Relaxed structures: SnSiO4

In SnSiO4, one Si atom in 5 was replaced by Ag, Sb or Bi. All runs used one cell of 30 atoms, in which the atoms and the lattice relaxed.

Ag substituting for Si in SnSiO4 (I-4), 1 in 5, spin-polarized, relaxed in PBEsol:
{"group": "I-4", "cell": {"a": 12.164, "c": 7.038}, "sites": [["Ag", "2c", 0, 0.5, 0.25], ["O", "8g", 0.0006, 0.3408, 0.2244], ["O", "8g", 0.0275, 0.2071, 0.8585], ["O", "8g", 0.0843, 0.6809, 0.5979], ["O", "8g", 0.0939, 0.102, 0.3627], ["O", "8g", 0.1969, 0.7708, 0.8748], ["Si", "8g", 0.0873, 0.7864, 0.7417], ["Sn", "2b", 0, 0, 0.5], ["Sn", "8g", 0.1127, 0.2938, 0.039]]}

Sb substituting for Si in SnSiO4 (I-4), 1 in 5, spin-polarized, relaxed in PBEsol:
{"group": "I-4", "cell": {"a": 11.988, "c": 7.822}, "sites": [["O", "8g", 0.0116, 0.6386, 0.1189], ["O", "8g", 0.0278, 0.1861, 0.8281], ["O", "8g", 0.0811, 0.1123, 0.3701], ["O", "8g", 0.0975, 0.6916, 0.6218], ["O", "8g", 0.1973, 0.7927, 0.8772], ["Sb", "2c", 0, 0.5, 0.25], ["Si", "8g", 0.0956, 0.8042, 0.7396], ["Sn", "2b", 0, 0, 0.5], ["Sn", "8g", 0.1046, 0.2852, 0.9861]]}

Bi substituting for Si in SnSiO4 (I-4), 1 in 5, spin-polarized, relaxed in PBEsol:
{"group": "I-4", "cell": {"a": 12.053, "c": 7.832}, "sites": [["Bi", "2b", 0, 0, 0.5], ["O", "8g", 0.0131, 0.1477, 0.3603], ["O", "8g", 0.0305, 0.6857, 0.0671], ["O", "8g", 0.0802, 0.6126, 0.6213], ["O", "8g", 0.101, 0.1938, 0.869], ["O", "8g", 0.1918, 0.2946, 0.1312], ["Si", "8g", 0.0949, 0.3054, 0.987], ["Sn", "2d", 0, 0.5, 0.75], ["Sn", "8g", 0.1054, 0.7809, 0.2313]]}
